Ba2Si3 (Imm2)

This crystal was modelled from Ba2Ge3 (Imm2) by replacing Ge by Si.

How was it computed?
Structure relaxed by PBEsol in the program VASP. Also run on that structure: r2SCAN (VASP). Relaxed separately: the machine-learned potential MACE-MPA-0.

Computing times, on virtual CPUs of a shared server
Method | k-points | One run
PBEsol (VASP) | 9×9×9 | 3.2 min on 2 CPUs
r2SCAN (VASP) | 9×9×9 | 11 min on 2 CPUs
MACE-MPA-0 | n/a | under 1 s on 1 CPU
One run is the wall time to compute the 5-atom cell from scratch, at fixed geometry with those k-points, plus any analysis of its bands, orbitals and charges, which differs between methods.

A machine-learned potential finds that this structure, once disturbed, distorts and gains at least 58 meV per atom. The density of states is a broadened average over interpolated bands, and can be 20% or more from the value at the Fermi level itself.

What does the calculation predict?
Property | Method and value
Formation energy (eV/atom) | PBEsol gives −0.322, MACE-MPA-0 gives −0.304
Volume per atom (Å³) | PBEsol gives 29.56, MACE-MPA-0 gives 30.28
Bulk modulus (GPa) | MACE-MPA-0 gives 37
Density of states at E_F (states/eV per atom) | PBEsol gives 0.61, r2SCAN gives 0.51
Highest phonon at Γ (cm⁻¹) | MACE-MPA-0 gives 418

It has no band gap in PBEsol, and the states at the Fermi level are mainly Ba d and Si p.

What is known of its stability?
At 0 K, local-orbital PBE in the program CP2K finds no imaginary vibration at the zone centre, though MACE-MPA-0 finds it unstable, with imaginary vibration in a supercell of 40 atoms (down to 68i cm⁻¹).

Where are the atoms?
The crystal is orthorhombic (Imm2). Its primitive cell in POSCAR format:
Ba2Si3
1.0
-1.9683 4.6409 4.0446
1.9683 -4.6409 4.0446
1.9683 4.6409 -4.0446
Si Ba
3 2
Direct
0.3573 0.3573 0
0.6448 0.6448 0
0.1958 0.6958 0.5
0.2101 0.9835 0.2265
0.757 0.9835 0.7735